Relaxed structures: GaAlN2

Shear strain was applied to GaAlN2 between [0001] and [1-100]. The strain is the decrease of the right angle between them, in hundredths of a radian. Indices refer to the conventional cell of the ordered crystal (R-3m). On the cubic axes of the simpler crystal in which Al and Ga aren't told apart, [0001] is of the type <111> and [1-100] is of the type <211>. Only the atoms relaxed in the strained cells.

GaAlN2 (R-3m), +1.5% shear strain between [0001] and [1-100], relaxed in r2SCAN (VASP):
{"group": "C2/m", "cell": {"a": 5.061, "b": 2.922, "c": 5.039, "beta": 108.7}, "sites": [["Al", "2d", 0, 0.5, 0.5], ["Ga", "2a", 0, 0, 0], ["N", "4i", 0.2453, 0, 0.7392]]}

GaAlN2 (R-3m), +1.5% shear strain between [0001] and [1-100], relaxed in PBEsol (Quantum ESPRESSO):
{"group": "C2/m", "cell": {"a": 5.065, "b": 2.924, "c": 5.042, "beta": 108.7}, "sites": [["Al", "2d", 0, 0.5, 0.5], ["Ga", "2a", 0, 0, 0], ["N", "4i", 0.2453, 0, 0.7396]]}

GaAlN2 (R-3m), +3% shear strain between [0001] and [1-100], relaxed in r2SCAN (VASP):
{"group": "C2/m", "cell": {"a": 5.061, "b": 2.922, "c": 5.016, "beta": 107.93}, "sites": [["Al", "2d", 0, 0.5, 0.5], ["Ga", "2a", 0, 0, 0], ["N", "4i", 0.2442, 0, 0.7391]]}

GaAlN2 (R-3m), +3% shear strain between [0001] and [1-100], relaxed in PBEsol (Quantum ESPRESSO):
{"group": "C2/m", "cell": {"a": 5.065, "b": 2.924, "c": 5.018, "beta": 107.94}, "sites": [["Al", "2d", 0, 0.5, 0.5], ["Ga", "2a", 0, 0, 0], ["N", "4i", 0.2439, 0, 0.7395]]}

GaAlN2 (R-3m), +4.5% shear strain between [0001] and [1-100], relaxed in r2SCAN (VASP):
{"group": "C2/m", "cell": {"a": 5.062, "b": 2.922, "c": 4.992, "beta": 107.15}, "sites": [["Al", "2d", 0, 0.5, 0.5], ["Ga", "2a", 0, 0, 0], ["N", "4i", 0.243, 0, 0.7389]]}

GaAlN2 (R-3m), +4.5% shear strain between [0001] and [1-100], relaxed in PBEsol (Quantum ESPRESSO):
{"group": "C2/m", "cell": {"a": 5.066, "b": 2.924, "c": 4.995, "beta": 107.16}, "sites": [["Al", "2d", 0, 0.5, 0.5], ["Ga", "2a", 0, 0, 0], ["N", "4i", 0.2425, 0, 0.7393]]}
